Computed properties of MgIn2S4 (R-3m)

This crystal was modelled from MgAl2S4 (R-3m) by replacing Al by In.

Structure relaxed by HSE06+D3 in the program VASP. Relaxed separately: r2SCAN+D3(BJ) (VASP) and the machine-learned potential PET-OMat-S+D3(BJ).

Computing times, on virtual CPUs of a shared Intel Xeon server
Method | k-points | One run
HSE06+D3 (VASP) | 3×3×3 | 8.2 min on 2 CPUs
r2SCAN+D3(BJ) (VASP) | 7×7×7 | 4.1 min on 1 CPU
r2SCAN+rVV10 (VASP) | 7×7×7 | 3.9 min on 2 CPUs
HSEsol (VASP) | 4×4×4 | 3.9 min on 16 CPUs
PET-OMat-S+D3(BJ) | n/a | under 1 s on 1 CPU
One run is the wall time to compute the 7-atom cell from scratch, at fixed geometry with those k-points, plus any analysis of its bands, orbitals and charges, which differs between methods. Semilocal runs correct the energies, forces and stresses of HSE06+D3 (VASP) and HSEsol (VASP) for a coarse k-mesh, and a single run's time leaves them out.

The formation energy's elemental references include the S8 molecule. HSE06+D3 (VASP): In tests on layered crystals, this functional mostly had a layer's own lattice within 1%, but put the layers 2 to 3% too far apart. The HSE06+D3 k-mesh is coarse, which can put its gap about 0.1 eV off.

data_MgIn2S4
_symmetry_space_group_name_H-M 'R-3m'
_symmetry_Int_Tables_number 166
_cell_length_a 3.892
_cell_length_b 3.892
_cell_length_c 38.264
_cell_angle_alpha 90
_cell_angle_beta 90
_cell_angle_gamma 120
loop_
_atom_site_label
_atom_site_fract_x
_atom_site_fract_y
_atom_site_fract_z
Mg1 0 0 0
In1 0 0 0.2379
S1 0 0 0.1245
S2 0 0 0.2998

Property | HSE06+D3 | r2SCAN+D3(BJ) | PET-OMat-S+D3(BJ)
Band gap (eV) | 2.15 | 1.54 | n/a
Formation energy (eV/atom) | n/a | −1.080 | −0.924
Volume per atom (Å³) | 23.90 | 23.58 | 23.57
Bulk modulus (GPa) | 30 | 39 | 40
Harmonic-mean electron mass (m_e) | n/a | 0.207 | n/a
Harmonic-mean hole mass (m_e) | n/a | 1.00 | n/a

In HSE06+D3 the gap is direct; the valence edge is mainly S p. All-electron LDA (VWN) in the program FLEUR disagrees on the band gap, giving 0.84 eV. vdW-DF3-opt2 typically makes a semiconductor's gap 1.2 eV too narrow. VdW-DF3-opt2 in the program Quantum ESPRESSO disagrees on the band gap, giving 0.87 eV.

A sample of this composition has been made, with a cell that fits Fd-3m (quoted by Brik et al., 2014).

At 0 K, rev-vdW-DF2 in the program VASP finds no imaginary vibration at the zone centre.